Relaxed structures: Nb7Mo

In Nb7Mo, every Mo atom was replaced by V, Ta or W. Each began in the structure of Nb7Mo, and the atoms and the lattice relaxed within its symmetry.

Nb7V (I4/mmm), relaxed in OFR2 (VASP):
{"group": "I4/mmm", "cell": {"a": 4.589, "c": 13.013}, "sites": [["Nb", "2a", 0, 0, 0], ["Nb", "4e", 0, 0, 0.2527], ["Nb", "8g", 0, 0.5, 0.1224], ["V", "2b", 0, 0, 0.5]]}

Nb7Ta (I4/mmm), relaxed in OFR2 (VASP):
{"group": "I4/mmm", "cell": {"a": 4.636, "c": 13.162}, "sites": [["Nb", "2a", 0, 0, 0], ["Nb", "4e", 0, 0, 0.2513], ["Nb", "8g", 0, 0.5, 0.1253], ["Ta", "2b", 0, 0, 0.5]]}

Nb7W (I4/mmm), relaxed in OFR2 (VASP):
{"group": "I4/mmm", "cell": {"a": 4.606, "c": 13.095}, "sites": [["Nb", "2a", 0, 0, 0], ["Nb", "4e", 0, 0, 0.2507], ["Nb", "8g", 0, 0.5, 0.1228], ["W", "2b", 0, 0, 0.5]]}
